Relaxed structures: Pt3Al

In Pt3Al, one Al atom in 8 was replaced by Ti, Mo or Ru. All runs used one cell of 32 atoms, in which the atoms and the lattice relaxed.

Pt3Al (I4/mcm), relaxed in r2SCAN+D3(BJ)-ATM:
{"group": "I4/mcm", "cell": {"a": 5.456, "c": 7.877}, "sites": [["Al", "4b", 0, 0.5, 0.25], ["Pt", "4a", 0, 0, 0.25], ["Pt", "8h", 0.2096, 0.2904, 0]]}

Ti substituting for Al in Pt3Al (I4/mcm), 1 in 8, relaxed in r2SCAN:
{"group": "I-4m2", "cell": {"a": 7.771, "c": 15.66}, "sites": [["Al", "2a", 0, 0, 0], ["Al", "2c", 0, 0.5, 0.25], ["Al", "2d", 0, 0.5, 0.75], ["Al", "4e", 0, 0, 0.2499], ["Al", "4f", 0, 0.5, 0.5002], ["Pt", "8g", 0.2496, 0.2496, 0.5], ["Pt", "8h", 0.2479, 0.2521, 0.25], ["Pt", "8i", 0, 0.2223, 0.1243], ["Pt", "8i", 0, 0.2249, 0.6261], ["Pt", "8i", 0, 0.2747, 0.3764], ["Pt", "8i", 0, 0.2772, 0.8741], ["Ti", "2b", 0, 0, 0.5]]}

Ti substituting for Al in Pt3Al (I4/mcm), 1 in 8, relaxed in PBEsol:
{"group": "I-4m2", "cell": {"a": 7.751, "c": 15.523}, "sites": [["Al", "2a", 0, 0, 0], ["Al", "2c", 0, 0.5, 0.25], ["Al", "2d", 0, 0.5, 0.75], ["Al", "4e", 0, 0, 0.2501], ["Al", "4f", 0, 0.5, 0.5], ["Pt", "8g", 0.2493, 0.2493, 0.5], ["Pt", "8h", 0.2491, 0.2509, 0.25], ["Pt", "8i", 0, 0.2409, 0.1247], ["Pt", "8i", 0, 0.2412, 0.6249], ["Pt", "8i", 0, 0.2571, 0.3759], ["Pt", "8i", 0, 0.2591, 0.8745], ["Ti", "2b", 0, 0, 0.5]]}

Ti substituting for Al in Pt3Al (I4/mcm), 1 in 8, relaxed in r2SCAN+D3(BJ)-ATM:
{"group": "I-4m2", "cell": {"a": 7.755, "c": 15.622}, "sites": [["Al", "2a", 0, 0, 0], ["Al", "2c", 0, 0.5, 0.25], ["Al", "2d", 0, 0.5, 0.75], ["Al", "4e", 0, 0, 0.2499], ["Al", "4f", 0, 0.5, 0.5002], ["Pt", "8g", 0.2496, 0.2496, 0.5], ["Pt", "8h", 0.248, 0.252, 0.25], ["Pt", "8i", 0, 0.2235, 0.1243], ["Pt", "8i", 0, 0.226, 0.626], ["Pt", "8i", 0, 0.2736, 0.3764], ["Pt", "8i", 0, 0.2761, 0.8741], ["Ti", "2b", 0, 0, 0.5]]}

Mo substituting for Al in Pt3Al (I4/mcm), 1 in 8, relaxed in r2SCAN:
{"group": "I-4m2", "cell": {"a": 7.789, "c": 15.622}, "sites": [["Al", "2a", 0, 0, 0], ["Al", "2c", 0, 0.5, 0.25], ["Al", "2d", 0, 0.5, 0.75], ["Al", "4e", 0, 0, 0.2482], ["Al", "4f", 0, 0.5, 0.5], ["Mo", "2b", 0, 0, 0.5], ["Pt", "8g", 0.248, 0.248, 0.5], ["Pt", "8h", 0.2472, 0.2528, 0.25], ["Pt", "8i", 0, 0.2292, 0.1234], ["Pt", "8i", 0, 0.2303, 0.6256], ["Pt", "8i", 0, 0.2664, 0.3769], ["Pt", "8i", 0, 0.2708, 0.8737]]}

Mo substituting for Al in Pt3Al (I4/mcm), 1 in 8, relaxed in PBEsol:
{"group": "I-4m2", "cell": {"a": 7.76, "c": 15.54}, "sites": [["Al", "2a", 0, 0, 0], ["Al", "2c", 0, 0.5, 0.25], ["Al", "2d", 0, 0.5, 0.75], ["Al", "4e", 0, 0, 0.2482], ["Al", "4f", 0, 0.5, 0.5001], ["Mo", "2b", 0, 0, 0.5], ["Pt", "8g", 0.2478, 0.2478, 0.5], ["Pt", "8h", 0.2482, 0.2518, 0.25], ["Pt", "8i", 0, 0.2386, 0.6249], ["Pt", "8i", 0, 0.239, 0.1239], ["Pt", "8i", 0, 0.2573, 0.3767], ["Pt", "8i", 0, 0.2612, 0.8743]]}

Mo substituting for Al in Pt3Al (I4/mcm), 1 in 8, relaxed in r2SCAN+D3(BJ)-ATM:
{"group": "I-4m2", "cell": {"a": 7.772, "c": 15.589}, "sites": [["Al", "2a", 0, 0, 0], ["Al", "2c", 0, 0.5, 0.25], ["Al", "2d", 0, 0.5, 0.75], ["Al", "4e", 0, 0, 0.2483], ["Al", "4f", 0, 0.5, 0.5], ["Mo", "2b", 0, 0, 0.5], ["Pt", "8g", 0.2481, 0.2481, 0.5], ["Pt", "8h", 0.2473, 0.2527, 0.25], ["Pt", "8i", 0, 0.2301, 0.1234], ["Pt", "8i", 0, 0.2313, 0.6256], ["Pt", "8i", 0, 0.2655, 0.3768], ["Pt", "8i", 0, 0.2698, 0.8737]]}

Ru substituting for Al in Pt3Al (I4/mcm), 1 in 8, spin-polarized, relaxed in r2SCAN:
{"group": "I-4m2", "cell": {"a": 7.786, "c": 15.639}, "sites": [["Al", "2a", 0, 0, 0], ["Al", "2c", 0, 0.5, 0.25], ["Al", "2d", 0, 0.5, 0.75], ["Al", "4e", 0, 0, 0.2501], ["Al", "4f", 0, 0.5, 0.5003], ["Pt", "8g", 0.2492, 0.2492, 0], ["Pt", "8h", 0.2474, 0.2526, 0.25], ["Pt", "8i", 0, 0.2251, 0.1243], ["Pt", "8i", 0, 0.2305, 0.6271], ["Pt", "8i", 0, 0.2722, 0.3759], ["Pt", "8i", 0, 0.2731, 0.8737], ["Ru", "2b", 0, 0, 0.5]]}

Ru substituting for Al in Pt3Al (I4/mcm), 1 in 8, spin-polarized, relaxed in r2SCAN+D3(BJ)-ATM:
{"group": "I-4m2", "cell": {"a": 7.77, "c": 15.602}, "sites": [["Al", "2a", 0, 0, 0], ["Al", "2c", 0, 0.5, 0.25], ["Al", "2d", 0, 0.5, 0.75], ["Al", "4e", 0, 0, 0.2501], ["Al", "4f", 0, 0.5, 0.5004], ["Pt", "8g", 0.2491, 0.2491, 0], ["Pt", "8h", 0.2473, 0.2527, 0.25], ["Pt", "8i", 0, 0.2264, 0.1243], ["Pt", "8i", 0, 0.2316, 0.627], ["Pt", "8i", 0, 0.271, 0.3759], ["Pt", "8i", 0, 0.2719, 0.8737], ["Ru", "2b", 0, 0, 0.5]]}
